Relaxed structures: AuGaS2

Films of AuGaS2 with (010) faces were cut to different thicknesses. Each has the bulk's composition, and bare surfaces. Indices refer to the conventional cell of the ordered crystal (Cc). The in-plane lattice was held at the bulk's, and all atoms relaxed.

The (010) surface of AuGaS2 (Cc), 4.2 Å film, relaxed in HSE06:
8
Lattice="6.5641 -0.1196 0 -0.5865 6.3366 0 0 0 15.8411" pbc="T T F"
S 5.066 2.711 6.778
S 0.716 6.192 6.778
Ga -0.098 1.343 7.939
Au 3.038 2.867 7.921
Ga -0.391 4.511 7.902
Au 2.744 6.036 7.921
S 1.009 3.024 9.063
S 4.773 5.879 9.063

The (010) surface of AuGaS2 (Cc), 4.2 Å film, relaxed in PBEsol:
8
Lattice="6.4653 -0.0009 0 -0.4666 6.1528 0 0 0 15.8411" pbc="T T F"
S 5.023 2.754 6.731
S 0.83 6.007 6.731
Ga -0.073 1.305 7.935
Au 3.043 2.842 7.92
Ga -0.306 4.381 7.906
Au 2.81 5.919 7.921
S 1.063 2.93 9.11
S 4.79 5.831 9.11

The (010) surface of AuGaS2 (Cc), 4.2 Å film, relaxed in r2SCAN:
8
Lattice="6.5323 -0.0367 0 -0.5055 6.2407 0 0 0 15.8411" pbc="T T F"
S 5.072 2.758 6.752
S 0.793 6.092 6.752
Ga -0.081 1.323 7.936
Au 3.059 2.865 7.921
Ga -0.333 4.443 7.906
Au 2.806 5.985 7.921
S 1.046 2.972 9.089
S 4.82 5.878 9.089

The (010) surface of AuGaS2 (Cc), 8.4 Å film, relaxed in HSE06:
16
Lattice="6.5641 -0.1196 0 -0.5865 6.3366 0 0 0 20.0463" pbc="T T F"
S 4.784 3.042 6.06
S 0.545 6.153 6.885
Ga -0.234 4.035 7.267
Au 3.007 3.06 7.515
Au 2.712 6.227 7.762
S 1.066 3.035 8.833
Ga 0.554 0.804 8.899
S 4.424 6.206 9.322
S 1.142 6.266 10.724
Ga 3.836 0.745 11.147
S 4.348 2.976 11.214
Au -0.57 6.287 12.284
Au -0.275 3.12 12.531
Ga 3.048 3.976 12.779
S 3.827 6.094 13.162
S 1.502 3.102 13.987

The (010) surface of AuGaS2 (Cc), 8.4 Å film, relaxed in PBEsol:
16
Lattice="6.4653 -0.0009 0 -0.4666 6.1528 0 0 0 20.0463" pbc="T T F"
S 4.736 3.022 6.227
S 0.66 6.034 6.871
Ga -0.206 3.977 7.419
Au 2.994 3.028 7.708
Au 2.795 6.102 7.796
Ga 0.594 0.793 8.927
S 1.079 3.016 9.036
S 4.529 5.997 9.31
S 1.296 5.998 10.736
S 4.311 3.016 11.01
Ga 3.827 0.792 11.12
Au 6.227 3.028 12.339
Au -0.438 6.102 12.251
Ga 3.027 3.976 12.627
S 3.893 6.033 13.175
S 1.504 3.022 13.819

The (010) surface of AuGaS2 (Cc), 8.4 Å film, relaxed in r2SCAN:
16
Lattice="6.5323 -0.0367 0 -0.5055 6.2407 0 0 0 20.0463" pbc="T T F"
S 4.784 3.069 6.151
S 0.626 6.091 6.878
Ga -0.2 4.004 7.338
Au 3.02 3.05 7.626
Au 2.792 6.164 7.767
Ga 0.574 0.795 8.916
S 1.072 3.023 8.939
S 4.515 6.122 9.315
S 1.249 6.14 10.732
Ga 3.84 0.776 11.131
S 4.338 3.004 11.108
Au -0.474 6.182 12.279
Au -0.247 3.069 12.421
Ga 3.066 3.986 12.709
S 3.893 6.072 13.168
S 1.518 3.087 13.896

The (010) surface of AuGaS2 (Cc), 12.6 Å film, relaxed in HSE06:
24
Lattice="6.5641 -0.1196 0 -0.5865 6.3366 0 0 0 24.2515" pbc="T T F"
S 4.759 3.054 5.98
S 0.534 6.16 6.803
Ga -0.257 4.045 7.185
Au 2.986 3.069 7.439
Au 2.7 6.226 7.688
Ga 0.541 0.811 8.817
S 1.04 3.043 8.752
S 4.416 6.198 9.245
S 1.13 6.243 10.622
Ga 3.824 0.702 11.079
S 4.164 2.974 11.126
Au -0.257 3.152 12.053
Au -0.551 6.32 12.199
S 3.87 6.142 13.126
Ga 3.53 3.871 13.172
S 1.423 3.074 13.629
S 4.71 3.03 15.006
Ga 0.248 3.979 15.434
S 0.746 6.211 15.5
Au 2.993 3.058 16.564
Au 2.693 6.238 16.812
Ga 0.036 0.877 17.067
S 0.827 2.992 17.449
S 4.466 6.222 18.272

The (010) surface of AuGaS2 (Cc), 12.6 Å film, relaxed in PBEsol:
24
Lattice="6.4653 -0.0009 0 -0.4666 6.1528 0 0 0 24.2515" pbc="T T F"
S 4.692 3.047 6.271
S 0.636 6.077 6.873
Ga -0.282 4.051 7.468
Au 2.944 3.055 7.744
Au 2.774 6.117 7.796
Ga 0.571 0.843 8.923
S 1.02 3.064 9.066
S 4.535 5.96 9.281
S 1.267 6.001 10.69
S 4.173 2.95 11.036
Ga 3.831 0.682 11.12
Au -0.157 3.03 11.974
Au -0.39 6.106 12.278
Ga 3.598 3.758 13.131
S 3.94 6.026 13.215
S 1.501 2.925 13.562
S 4.769 2.884 14.97
S 0.787 6.14 15.185
Ga 0.337 3.92 15.328
Au 3.007 3.041 16.456
Au 2.71 6.131 16.507
Ga -0.049 0.974 16.783
S 0.87 3.001 17.379
S 4.458 6.123 17.98

The (010) surface of AuGaS2 (Cc), 12.6 Å film, relaxed in r2SCAN:
24
Lattice="6.5323 -0.0367 0 -0.5055 6.2407 0 0 0 24.2515" pbc="T T F"
S 4.754 3.087 6.099
S 0.609 6.108 6.829
Ga -0.233 4.027 7.285
Au 2.993 3.064 7.577
Au 2.774 6.171 7.726
Ga 0.554 0.811 8.867
S 1.039 3.039 8.884
S 4.505 6.111 9.267
S 1.227 6.132 10.662
Ga 3.826 0.723 11.095
S 4.178 2.99 11.086
Au -0.201 3.091 12.009
Au -0.454 6.212 12.243
Ga 3.574 3.844 13.156
S 3.925 6.111 13.166
S 1.48 3.012 13.589
S 4.758 2.991 14.984
Ga 0.302 3.931 15.384
S 0.786 6.159 15.368
Au 3.027 3.05 16.526
Au 2.741 6.184 16.674
Ga 0.02 0.906 16.967
S 0.861 2.988 17.423
S 4.501 6.207 18.153

The (010) surface of AuGaS2 (Cc), 16.8 Å film, relaxed in HSE06:
32
Lattice="6.5641 -0.1196 0 -0.5865 6.3366 0 0 0 28.4567" pbc="T T F"
S 4.748 3.053 5.919
S 0.522 6.162 6.739
Ga -0.27 4.049 7.124
Au 2.975 3.071 7.378
Au 2.689 6.227 7.623
S 1.028 3.045 8.689
Ga 0.529 0.814 8.753
S 4.405 6.198 9.18
S 1.117 6.249 10.558
Ga 3.811 0.71 11.008
S 4.164 2.979 11.048
Au -0.257 3.151 11.978
Au -0.557 6.332 12.141
Ga 3.529 3.876 13.092
S 3.855 6.147 13.053
S 1.427 3.064 13.552
S 4.71 3.004 14.905
Ga 0.247 3.936 15.365
S 0.573 6.207 15.404
Au 2.725 6.272 16.316
Au 3.025 3.091 16.479
Ga 0.529 0.77 17.449
S 0.882 3.039 17.409
S 4.399 6.189 17.899
S 1.123 6.258 19.277
Ga 3.811 0.754 19.704
S 4.31 2.985 19.767
Au 5.971 6.167 20.834
Au 6.257 3.011 21.079
Ga 3.012 3.989 21.333
S 3.804 6.102 21.717
S 1.466 3.112 22.538

The (010) surface of AuGaS2 (Cc), 16.8 Å film, relaxed in PBEsol:
32
Lattice="6.4653 -0.0009 0 -0.4666 6.1528 0 0 0 28.4567" pbc="T T F"
S 4.672 3.069 6.269
S 0.615 6.096 6.875
Ga -0.301 4.068 7.467
Au 2.924 3.075 7.741
Au 2.751 6.138 7.799
Ga 0.547 0.862 8.925
S 1.002 3.082 9.064
S 4.511 5.983 9.286
S 1.244 6.018 10.692
S 4.167 2.981 11.031
Ga 3.801 0.717 11.118
Au -0.164 3.03 11.978
Au -0.415 6.115 12.279
Ga 3.584 3.785 13.129
S 3.91 6.051 13.211
S 1.515 2.866 13.541
S 4.748 2.866 14.916
S 0.678 6.051 15.245
Ga 0.351 3.786 15.328
Au 2.818 6.115 16.178
Au 3.068 3.03 16.479
Ga 0.568 0.718 17.339
S 0.934 2.981 17.425
S 4.476 6.017 17.765
S 1.279 5.984 19.171
S 4.234 3.081 19.393
Ga 3.78 0.861 19.532
Au 6.156 3.074 20.715
Au 5.984 6.137 20.657
Ga 2.932 4.068 20.99
S 3.847 6.096 21.582
S 1.439 3.07 22.188

The (010) surface of AuGaS2 (Cc), 16.8 Å film, relaxed in r2SCAN:
32
Lattice="6.5323 -0.0367 0 -0.5055 6.2407 0 0 0 28.4567" pbc="T T F"
S 4.741 3.094 6.048
S 0.594 6.117 6.777
Ga -0.247 4.035 7.233
Au 2.979 3.072 7.526
Au 2.759 6.179 7.674
Ga 0.539 0.82 8.816
S 1.025 3.048 8.833
S 4.49 6.12 9.216
S 1.211 6.141 10.61
Ga 3.809 0.736 11.04
S 4.175 3.001 11.037
Au -0.205 3.09 11.969
Au -0.465 6.218 12.195
Ga 3.568 3.852 13.108
S 3.907 6.118 13.109
S 1.483 2.992 13.543
S 4.749 2.974 14.914
Ga 0.302 3.87 15.349
S 0.641 6.136 15.348
Au 2.801 6.2 16.262
Au 3.061 3.072 16.488
Ga 0.543 0.755 17.417
S 0.909 3.019 17.42
S 4.478 6.122 17.846
S 1.224 6.138 19.241
Ga 3.805 0.801 19.641
S 4.291 3.029 19.624
Au 6.025 6.161 20.783
Au 6.246 3.054 20.931
Ga 3.02 4.017 21.223
S 3.86 6.099 21.679
S 1.474 3.113 22.409
